Relaxed structures: Co6GaAl5

One point defect at a time was put into Co6GaAl5: Ga-on-Al antisite (site 3 of 3); Co vacancy (next to 6 Al and 2 Ga). The perfect cell has 36 atoms. Its lattice was held, and the atoms relaxed.

A neutral Ga-on-Al antisite (site 3 of 3) in Co6GaAl5 (Cmmm), 36-atom cell, relaxed in r2SCAN:
36
Lattice="3.9977 0 -5.6525 -5.9965 -5.9954 0 -5.9965 5.9954 0" pbc="T T T"
Al 0 -2.009 -5.651
Ga -5.997 -0.001 -5.652
Al -2 -3.985 -5.642
Co -3.997 -3.997 -4.238
Co -5.997 -1.998 -4.239
Co -1.999 -1.998 -4.238
Co -7.995 0 -4.238
Co -3.998 0.001 -4.24
Co 0 -0.001 -4.239
Co -5.996 1.998 -4.238
Co -2 1.998 -4.24
Co -3.998 3.997 -4.239
Ga -5.997 -3.995 -2.826
Al -1.998 -3.994 -2.825
Al -3.992 -1.995 -2.826
Al -5.997 0 -2.826
Al -2.005 -0.006 -2.826
Al -3.998 2.001 -2.828
Al -5.997 3.994 -2.826
Al -2.005 4 -2.826
Al -3.992 5.989 -2.826
Co -3.997 -3.997 -1.413
Co -5.996 -1.998 -1.413
Co -1.999 -1.998 -1.413
Co -7.995 0.001 -1.413
Co -3.998 0 -1.414
Co 0 -0.001 -1.413
Co -5.997 1.998 -1.415
Co -1.999 1.999 -1.415
Co -3.998 3.997 -1.415
Al -7.995 -2.01 0
Ga -5.996 -0.001 -0.001
Ga -1.999 0 0
Al -7.995 2.01 0
Al -3.997 2.01 -0.011
Al -5.997 3.986 -0.001

A neutral Ga-on-Al antisite (site 3 of 3) in Co6GaAl5 (Cmmm), 36-atom cell, relaxed in PBEsol:
36
Lattice="3.9953 0 -5.6503 -5.993 -5.9931 0 -5.993 5.9931 0" pbc="T T T"
Al -1.999 -3.983 -5.639
Al 0 -2.009 -5.649
Ga -5.993 -0.001 -5.649
Co -3.997 -3.997 -4.235
Co -5.993 -1.997 -4.237
Co -1.997 -1.995 -4.237
Co -7.99 0 -4.239
Co -3.996 0.001 -4.241
Co 0 0.001 -4.239
Co -5.993 1.995 -4.237
Co -1.996 1.996 -4.238
Co -3.996 3.997 -4.239
Ga -5.993 -3.993 -2.825
Al -1.998 -3.993 -2.824
Al -3.989 -1.994 -2.825
Al -5.993 0 -2.825
Al -2.004 -0.006 -2.825
Al -3.995 2 -2.827
Al -5.993 3.992 -2.825
Al -2.004 3.999 -2.825
Al -3.989 5.987 -2.825
Co -3.997 -3.998 -1.413
Co -5.993 -1.997 -1.413
Co -1.997 -1.996 -1.412
Co -7.99 0.001 -1.41
Co -3.996 0 -1.411
Co 0 0.001 -1.412
Co -5.993 1.995 -1.413
Co -1.996 1.996 -1.415
Co -3.996 3.998 -1.413
Al -7.991 -2.01 0
Ga -5.993 -0.001 -0.001
Ga -1.998 0.001 0
Al -7.991 2.01 0
Al -3.994 2.01 -0.011
Al -5.993 3.984 -0.001

A neutral Co vacancy (next to 6 Al and 2 Ga) in Co6GaAl5 (Cmmm), 36-atom cell, relaxed in r2SCAN:
35
Lattice="3.9977 0 -5.6525 -5.9965 -5.9954 0 -5.9965 5.9954 0" pbc="T T T"
Al -1.997 -4.051 -5.623
Al -4.001 -2.01 -5.646
Ga -6.087 0 -5.587
Ga -2.002 0 -5.644
Ga 2.09 0 -5.614
Al -4.001 2.01 -5.646
Al -1.997 4.051 -5.623
Co 0.018 0 -4.274
Co -4.017 -3.975 -4.243
Co -5.977 -2.02 -4.236
Co -1.999 -2.019 -4.24
Co -4.016 0 -4.213
Co -5.977 2.02 -4.236
Co -1.999 2.019 -4.24
Co -4.017 3.975 -4.243
Al -7.997 -1.943 -2.853
Al -9.928 0 -2.878
Al -7.997 1.943 -2.853
Al -3.998 -2.004 -2.818
Al 0.003 -2 -2.836
Al -6.06 0 -2.849
Al -1.998 0 -2.836
Al -3.998 2.004 -2.818
Al 0.003 2 -2.836
Co 0.015 0 -1.492
Co -3.996 -4.019 -1.415
Co -6.007 -2.004 -1.414
Co -1.99 -1.998 -1.414
Co -3.996 0 -1.412
Co -6.007 2.004 -1.414
Co -1.99 1.998 -1.414
Co -3.996 4.019 -1.415
Co -8.013 0 -1.34
Al -3.997 -2.014 -0.011
Al -3.997 2.014 -0.011

A neutral Co vacancy (next to 6 Al and 2 Ga) in Co6GaAl5 (Cmmm), 36-atom cell, relaxed in PBEsol:
35
Lattice="3.9953 0 -5.6503 -5.993 -5.9931 0 -5.993 5.9931 0" pbc="T T T"
Al -1.995 -4.048 -5.622
Al -3.997 -2.01 -5.645
Ga -6.079 0 -5.589
Ga -1.999 0 -5.64
Ga 2.082 0 -5.616
Al -3.997 2.01 -5.645
Al -1.995 4.048 -5.622
Co 0.021 0 -4.274
Co -4.014 -3.976 -4.243
Co -5.974 -2.017 -4.235
Co -1.998 -2.019 -4.24
Co -4.017 0 -4.216
Co -5.974 2.017 -4.235
Co -1.998 2.019 -4.24
Co -4.014 3.976 -4.243
Al -9.923 0 -2.876
Al -3.994 -2.003 -2.815
Al 0.001 -1.999 -2.833
Al -7.993 -1.946 -2.849
Al -6.056 0 -2.847
Al -1.998 0 -2.837
Al -7.993 1.946 -2.849
Al -3.994 2.003 -2.815
Al 0.001 1.999 -2.833
Co 0.015 0 -1.486
Co -3.994 -4.022 -1.413
Co -6.004 -1.999 -1.414
Co -1.988 -1.992 -1.411
Co -3.995 0 -1.41
Co -6.004 1.999 -1.414
Co -1.988 1.992 -1.411
Co -3.994 4.022 -1.413
Co -8.006 0 -1.34
Al -3.997 -2.014 -0.013
Al -3.997 2.014 -0.013
